Relaxed structures: Cd4HgSeTe4

In Cd4HgSeTe4, every Cd atom was replaced by Mg, Mn or Zn. Each began in the structure of Cd4HgSeTe4, and the atoms and the lattice relaxed within its symmetry.

Mg4HgSeTe4 (I-4), relaxed in HSE06:
{"group": "I-4", "cell": {"a": 10.078, "c": 6.382}, "sites": [["Hg", "2c", 0, 0.5, 0.25], ["Mg", "8g", 0.0941, 0.8103, 0.7671], ["Se", "2a", 0, 0, 0], ["Te", "8g", 0.1029, 0.2932, 0.5043]]}

Mn4HgSeTe4 (I-4), spin-polarized, not the ground state, relaxed in PBEsol:
{"group": "I-4", "cell": {"a": 9.802, "c": 6.191}, "sites": [["Hg", "2c", 0, 0.5, 0.25], ["Mn", "8g", 0.0942, 0.8117, 0.7652], ["Se", "2a", 0, 0, 0], ["Te", "8g", 0.1058, 0.2894, 0.5122]]}

Mn4HgSeTe4 (I-4), spin-polarized, not the ground state, relaxed in r2SCAN:
{"group": "I-4", "cell": {"a": 9.978, "c": 6.309}, "sites": [["Hg", "2c", 0, 0.5, 0.25], ["Mn", "8g", 0.0942, 0.8107, 0.766], ["Se", "2a", 0, 0, 0], ["Te", "8g", 0.1045, 0.2909, 0.5086]]}

Zn4HgSeTe4 (I-4), relaxed in PBEsol:
{"group": "I-4", "cell": {"a": 9.576, "c": 6.065}, "sites": [["Hg", "2c", 0, 0.5, 0.25], ["Se", "2a", 0, 0, 0], ["Te", "8g", 0.1069, 0.2872, 0.5158], ["Zn", "8g", 0.0948, 0.8121, 0.765]]}

Zn4HgSeTe4 (I-4), relaxed in r2SCAN:
{"group": "I-4", "cell": {"a": 9.653, "c": 6.112}, "sites": [["Hg", "2c", 0, 0.5, 0.25], ["Se", "2a", 0, 0, 0], ["Te", "8g", 0.1071, 0.2871, 0.5161], ["Zn", "8g", 0.0948, 0.8121, 0.7647]]}

Mn4HgSeTe4 (I-4), held on the lattice of Cd4HgSeTe4, spin-polarized, relaxed in HSE06:
{"group": "I-4", "cell": {"a": 10.241, "c": 6.48}, "sites": [["Hg", "2c", 0, 0.5, 0.25], ["Mn", "8g", 0.0944, 0.81, 0.7651], ["Se", "2a", 0, 0, 0], ["Te", "8g", 0.1035, 0.2928, 0.5054]]}

Mn4HgSeTe4 (I-4), held on the lattice of Cd4HgSeTe4, spin-polarized, relaxed in PBEsol:
{"group": "I-4", "cell": {"a": 10.133, "c": 6.412}, "sites": [["Hg", "2c", 0, 0.5, 0.25], ["Mn", "8g", 0.094, 0.811, 0.7647], ["Se", "2a", 0, 0, 0], ["Te", "8g", 0.1054, 0.2903, 0.5094]]}

Mn4HgSeTe4 (I-4), held on the lattice of Cd4HgSeTe4, spin-polarized, relaxed in r2SCAN:
{"group": "I-4", "cell": {"a": 10.235, "c": 6.475}, "sites": [["Hg", "2c", 0, 0.5, 0.25], ["Mn", "8g", 0.0942, 0.8106, 0.7651], ["Se", "2a", 0, 0, 0], ["Te", "8g", 0.1046, 0.2914, 0.5077]]}
